Monoclinic RhTeBr from first principles

The starting structure is a calculated one from the Alexandria database (agm003284235).

The geometry is from HSE06+D3 (VASP, 450 eV cutoff) under symmetry constraints. Single-point runs followed with r2SCAN+rVV10 (VASP) and the hybrid HSE12s (VASP). Values from r2SCAN+D3(BJ) (our DFT code) follow a separate relaxation.

Computing times, on virtual CPUs of a shared AMD EPYC server
Method | k-points | One run
HSE06+D3 (VASP) | 4×3×2 | not given
r2SCAN+D3(BJ) (our DFT code) | 7×5×4 | 52 s on 1 CPU
r2SCAN+rVV10 (VASP) | 7×5×4 | not given
HSE12s (VASP) | 4×3×2 | not given
PBEsol+DMFT (w2dynamics) | 10×6×6 | not given
One run is the wall time to compute the 6-atom cell from scratch, at fixed geometry with those k-points, plus any analysis of its bands, orbitals and charges, which differs between methods. Semilocal runs correct the energies, forces and stresses of HSE06+D3 (VASP) and HSE12s (VASP) for a coarse k-mesh, and a single run's time leaves them out. DMFT's k-points and times are for primitive cells, which can have fewer atoms, and one run covers its bands and all the iterations of its loop.

Spin-orbit coupling is left out of the properties listed below, though the crystal holds Te. The formation energy's elemental references include the Br2 molecule. HSE06+D3 (VASP): In tests on layered crystals, this functional mostly had a layer's own lattice within 1%, but put the layers 2 to 3% too far apart. HSE12s is a refit of the screened hybrid HSE06, with more exact exchange of half the range. The HSE06+D3 k-mesh is coarse, which can put its gap about 0.05 eV off.

The crystal is monoclinic (P21/m). Its primitive cell in extended XYZ format, in Å:
6
Lattice="3.7569 0 -0.0284 0 5.2359 0 -0.7345 0 7.3928" pbc="T T T"
Br 2.569 1.309 2.436
Br 0.454 3.927 4.928
Rh 0.623 1.309 0.637
Rh 2.399 3.927 6.727
Te 1.776 1.309 6.288
Te 1.246 3.927 1.076

Band gap (eV): HSE06+D3 gives 1.01, r2SCAN+D3(BJ) gives 0.37, r2SCAN+rVV10 gives 0.43, HSE12s gives 1.04
Formation energy (eV/atom): r2SCAN+D3(BJ) gives −0.590
Volume per atom (Å³): HSE06+D3 gives 24.22, r2SCAN+D3(BJ) gives 24.26
Harmonic-mean electron mass (m_e): r2SCAN+D3(BJ) gives 0.353, r2SCAN+rVV10 gives 0.355, HSE12s gives 0.265
Harmonic-mean hole mass (m_e): HSE12s gives 0.74

In HSE06+D3 the gap is indirect. Dynamical mean-field theory (PBEsol+DMFT in w2dynamics; U = 4.5 eV and J = 0.67 eV on Rh d; a static U of 3 eV on Br p and 2 eV on Te p) describes the paramagnet at 600 K. Such results depend on U and J, and a gap is typically 0.6 eV off. The paramagnet is an insulator, whose states are 41% Rh d just below the gap and 46% just above. It has a gap of about 0.4 eV and no large unscreened d moment.

At 0 K, rVV10 in our DFT code finds no imaginary vibration at the zone centre.